Relaxed structures: Mg2SnGeO6

In Mg2SnGeO6 at 4 GPa, every Mg atom was replaced by Cu, Zn or Cd. Each began in the structure of Mg2SnGeO6, and the atoms and the lattice relaxed at 4 GPa within its symmetry.

Cu2SnGeO6 (R3), at 4 GPa, spin-polarized, relaxed in PBEsol:
{"group": "R3", "cell": {"a": 5.12, "c": 13.557}, "sites": [["Cu", "3a", 0, 0, 0.3596], ["Cu", "3a", 0, 0, 0.641], ["Ge", "3a", 0, 0, 0.8492], ["O", "9b", 0.0312, 0.6944, 0.9144], ["O", "9b", 0.0476, 0.3748, 0.4197], ["Sn", "3a", 0, 0, 0.1478]]}

Zn2SnGeO6 (R3), at 4 GPa, relaxed in PBEsol:
{"group": "R3", "cell": {"a": 5.13, "c": 13.681}, "sites": [["Ge", "3a", 0, 0, 0.847], ["O", "9b", 0.0347, 0.6998, 0.9141], ["O", "9b", 0.0443, 0.3766, 0.4207], ["Sn", "3a", 0, 0, 0.1497], ["Zn", "3a", 0, 0, 0.3663], ["Zn", "3a", 0, 0, 0.6327]]}

Cd2SnGeO6 (R3), at 4 GPa, relaxed in PBEsol:
{"group": "R3", "cell": {"a": 5.287, "c": 14.664}, "sites": [["Cd", "3a", 0, 0, 0.3692], ["Cd", "3a", 0, 0, 0.6338], ["Ge", "3a", 0, 0, 0.1568], ["O", "9b", 0.0554, 0.7179, 0.7573], ["O", "9b", 0.0601, 0.3705, 0.9076], ["Sn", "3a", 0, 0, 0.8453]]}
